Relaxed structures: MnFeAl

Films of MnFeAl with (100) faces were cut to different thicknesses. Each has the bulk's composition, and bare surfaces. The in-plane lattice was held at the bulk's, and all atoms relaxed.

The (100) surface of MnFeAl (P4/nmm), 4.2 Å film, spin-polarized, relaxed in PBEsol:
9
Lattice="2.7982 0 0 0 8.7309 0 0 0 15.7983" pbc="T T F"
Fe 0 4.95 6.42
Al 0 2.235 6.5
Mn 0 8.116 6.479
Mn 1.399 0.671 7.899
Fe 1.399 3.791 7.899
Al 1.399 6.467 7.899
Al 0 2.235 9.298
Mn 0 8.116 9.319
Fe 0 4.95 9.379

The (100) surface of MnFeAl (P4/nmm), 4.2 Å film, spin-polarized, relaxed in r2SCAN (doubtful):
9
Lattice="3.0052 0 0 0 8.2702 0 0 0 15.7983" pbc="T T F"
Mn 0 7.547 6.143
Fe 0 4.752 6.361
Al 0 2.124 6.473
Mn 1.503 0.609 7.899
Fe 1.503 3.646 7.899
Al 1.503 6.237 7.899
Al 0 2.124 9.325
Fe 0 4.752 9.438
Mn 0 7.547 9.655

The (100) surface of MnFeAl (P4/nmm), 5.6 Å film, spin-polarized, relaxed in PBEsol:
12
Lattice="2.7982 0 0 0 8.7309 0 0 0 17.1975" pbc="T T F"
Mn 0 8.138 6.42
Al 0 2.181 6.503
Fe 0 4.895 6.501
Mn 1.399 0.61 7.87
Fe 1.399 3.675 7.873
Al 1.399 6.528 7.852
Al 0 2.203 9.346
Fe 0 5.056 9.325
Mn 0 8.121 9.328
Fe 1.399 3.836 10.696
Al 1.399 6.55 10.695
Mn 1.399 0.592 10.778

The (100) surface of MnFeAl (P4/nmm), 5.6 Å film, spin-polarized, relaxed in r2SCAN (doubtful):
12
Lattice="3.0052 0 0 0 8.2702 0 0 0 17.1975" pbc="T T F"
Mn 0 7.49 6.078
Al 0 2.144 6.332
Fe 0 4.736 6.302
Mn 1.503 0.65 7.732
Fe 1.503 3.558 7.804
Al 1.503 6.192 7.88
Al 0 2.078 9.317
Fe 0 4.712 9.393
Mn 0 7.621 9.465
Fe 1.503 3.534 10.896
Al 1.503 6.126 10.866
Mn 1.503 0.78 11.12

The (100) surface of MnFeAl (P4/nmm), 7.0 Å film, spin-polarized, relaxed in PBEsol:
15
Lattice="2.7982 0 0 0 8.7309 0 0 0 18.5967" pbc="T T F"
Fe 0 4.968 6.445
Al 0 2.194 6.494
Mn 0 8.12 6.464
Fe 1.399 3.727 7.816
Mn 1.399 0.629 7.881
Al 1.399 6.516 7.895
Al 0 2.242 9.298
Fe 0 5.026 9.298
Mn 0 8.15 9.298
Mn 1.399 0.629 10.716
Al 1.399 6.516 10.702
Fe 1.399 3.727 10.781
Al 0 2.194 12.103
Mn 0 8.12 12.133
Fe 0 4.968 12.152

The (100) surface of MnFeAl (P4/nmm), 7.0 Å film, spin-polarized, relaxed in r2SCAN (doubtful):
15
Lattice="3.0052 0 0 0 8.2702 0 0 0 18.5967" pbc="T T F"
Mn 0 7.537 6.025
Fe 0 4.725 6.216
Al 0 2.153 6.286
Mn 1.503 0.679 7.697
Fe 1.503 3.571 7.74
Al 1.503 6.169 7.738
Al 0 2.139 9.298
Fe 0 4.796 9.298
Mn 0 7.546 9.298
Mn 1.503 0.679 10.9
Fe 1.503 3.571 10.857
Al 1.503 6.169 10.859
Al 0 2.153 12.311
Fe 0 4.725 12.381
Mn 0 7.537 12.572
